Relaxed structures: BaSi2

One point defect at a time was put into BaSi2: Ba interstitial; Zn interstitial; S interstitial. The perfect cell has 36 atoms. Its lattice was held, and the atoms relaxed.

A neutral Ba interstitial in BaSi2 (P6/mmm), 36-atom cell, relaxed in r2SCAN:
{"group": "R32", "cell": {"a": 14.261, "c": 15.382}, "sites": [["Ba", "3b", 0, 0, 0.5], ["Ba", "9e", 0, 0.21, 0.5], ["Ba", "9e", 0, 0.6684, 0.5], ["Ba", "18f", 0.0002, 0.1676, 0.8373], ["Si", "3a", 0, 0, 0], ["Si", "6c", 0, 0, 0.2956], ["Si", "9d", 0, 0.3306, 0], ["Si", "9d", 0, 0.501, 0], ["Si", "9d", 0, 0.8327, 0], ["Si", "18f", 0.001, 0.8396, 0.65], ["Si", "18f", 0.0017, 0.5026, 0.3422]]}

A neutral Ba interstitial in BaSi2 (P6/mmm), 36-atom cell, relaxed in PBEsol:
{"group": "R32", "cell": {"a": 14.169, "c": 15.009}, "sites": [["Ba", "3b", 0, 0, 0.5], ["Ba", "9e", 0, 0.2084, 0.5], ["Ba", "9e", 0, 0.6684, 0.5], ["Ba", "18f", 0, 0.1684, 0.1631], ["Si", "3a", 0, 0, 0], ["Si", "6c", 0, 0, 0.2938], ["Si", "9d", 0, 0.3299, 0], ["Si", "9d", 0, 0.5004, 0], ["Si", "9d", 0, 0.8329, 0], ["Si", "18f", 0, 0.8393, 0.3494], ["Si", "18f", 0.0018, 0.5032, 0.3414]]}

A neutral Zn interstitial in BaSi2 (P6/mmm), 36-atom cell, relaxed in r2SCAN:
{"group": "R32", "cell": {"a": 14.261, "c": 15.382}, "sites": [["Ba", "9e", 0, 0.1949, 0.5], ["Ba", "9e", 0, 0.6708, 0.5], ["Ba", "18f", 0.0033, 0.1672, 0.8331], ["Si", "3a", 0, 0, 0], ["Si", "6c", 0, 0, 0.3461], ["Si", "9d", 0, 0.3273, 0], ["Si", "9d", 0, 0.4958, 0], ["Si", "9d", 0, 0.8337, 0], ["Si", "18f", 0.0003, 0.5032, 0.6698], ["Si", "18f", 0.0027, 0.8337, 0.323], ["Zn", "3b", 0, 0, 0.5]]}

A neutral Zn interstitial in BaSi2 (P6/mmm), 36-atom cell, relaxed in PBEsol:
{"group": "R32", "cell": {"a": 14.169, "c": 15.009}, "sites": [["Ba", "9e", 0, 0.1941, 0.5], ["Ba", "9e", 0, 0.669, 0.5], ["Ba", "18f", 0.0026, 0.1662, 0.8318], ["Si", "3a", 0, 0, 0], ["Si", "6c", 0, 0, 0.3407], ["Si", "9d", 0, 0.3281, 0], ["Si", "9d", 0, 0.497, 0], ["Si", "9d", 0, 0.8343, 0], ["Si", "18f", 0.0011, 0.5031, 0.6678], ["Si", "18f", 0.0015, 0.8325, 0.3291], ["Zn", "3b", 0, 0, 0.5]]}

A neutral S interstitial in BaSi2 (P6/mmm), 36-atom cell, relaxed in r2SCAN:
{"group": "R32", "cell": {"a": 14.261, "c": 15.382}, "sites": [["Ba", "9e", 0, 0.1936, 0.5], ["Ba", "9e", 0, 0.6696, 0.5], ["Ba", "18f", 0.0033, 0.1678, 0.8353], ["S", "3b", 0, 0, 0.5], ["Si", "3a", 0, 0, 0], ["Si", "6c", 0, 0, 0.3418], ["Si", "9d", 0, 0.3265, 0], ["Si", "9d", 0, 0.4954, 0], ["Si", "9d", 0, 0.8329, 0], ["Si", "18f", 0.0005, 0.504, 0.3305], ["Si", "18f", 0.0038, 0.835, 0.3193]]}

A neutral S interstitial in BaSi2 (P6/mmm), 36-atom cell, relaxed in PBEsol:
{"group": "R32", "cell": {"a": 14.169, "c": 15.009}, "sites": [["Ba", "9e", 0, 0.1927, 0.5], ["Ba", "9e", 0, 0.6687, 0.5], ["Ba", "18f", 0.0026, 0.1667, 0.834], ["S", "3b", 0, 0, 0.5], ["Si", "3a", 0, 0, 0], ["Si", "6c", 0, 0, 0.3395], ["Si", "9d", 0, 0.3273, 0], ["Si", "9d", 0, 0.4965, 0], ["Si", "9d", 0, 0.8338, 0], ["Si", "18f", 0.0005, 0.5032, 0.6678], ["Si", "18f", 0.0025, 0.8332, 0.3238]]}
